Relaxed structures: SrLaBi

Films of SrLaBi with (100) faces were cut to different thicknesses. Each has the bulk's composition, and bare surfaces. Indices refer to the conventional cell of the ordered crystal (I4/mmm). The in-plane lattice was held at the bulk's, and all atoms relaxed.

The (100) surface of SrLaBi (I4/mmm), 4.9 Å film, relaxed in PBE (Quantum ESPRESSO):
12
Lattice="18.5148 0 0 0 4.8943 0 0 0 15.4483" pbc="T T F"
La 0 0 5.961
Sr 3.494 2.447 6.398
Sr 15.021 2.447 6.398
La 9.257 0 6.677
Bi 6.949 2.447 7.044
Bi 11.566 2.447 7.044
Bi 2.308 0 8.404
Bi 16.207 0 8.404
La 0 2.447 8.771
Sr 5.764 0 9.05
Sr 12.751 0 9.05
La 9.257 2.447 9.487

The (100) surface of SrLaBi (I4/mmm), 7.3 Å film, relaxed in PBE (Quantum ESPRESSO):
18
Lattice="18.5148 0 0 0 4.8943 0 0 0 17.8967" pbc="T T F"
La 9.257 0 5.93
Bi 6.967 2.447 6.481
Bi 11.548 2.447 6.481
Sr 3.486 2.447 6.561
Sr 15.029 2.447 6.561
La 0 0 6.823
Bi 2.657 0 8.948
Sr 6.232 0 8.948
Sr 12.282 0 8.948
Bi 15.857 0 8.948
La 0 2.447 8.948
La 9.257 2.447 8.948
La 0 0 11.074
Sr 3.486 2.447 11.336
Sr 15.029 2.447 11.336
Bi 6.967 2.447 11.416
Bi 11.548 2.447 11.416
La 9.257 0 11.966

The (100) surface of SrLaBi (I4/mmm), 9.8 Å film, relaxed in PBE (Quantum ESPRESSO):
24
Lattice="18.5148 0 0 0 4.8943 0 0 0 20.345" pbc="T T F"
La 9.257 0 6.406
La 0 0 6.545
Sr 3.569 2.447 6.508
Sr 14.946 2.447 6.508
Bi 6.987 2.447 6.787
Bi 11.528 2.447 6.787
La 0 2.447 8.633
Bi 2.594 0 8.697
Bi 15.92 0 8.697
Sr 6.097 0 9.049
Sr 12.418 0 9.049
La 9.257 2.447 9.419
La 0 0 10.926
Sr 3.16 2.447 11.296
Sr 15.354 2.447 11.296
Bi 6.663 2.447 11.648
Bi 11.852 2.447 11.648
La 9.257 0 11.712
Bi 2.271 0 13.558
Bi 16.244 0 13.558
Sr 5.689 0 13.837
Sr 12.826 0 13.837
La 9.257 2.447 13.8
La 0 2.447 13.939
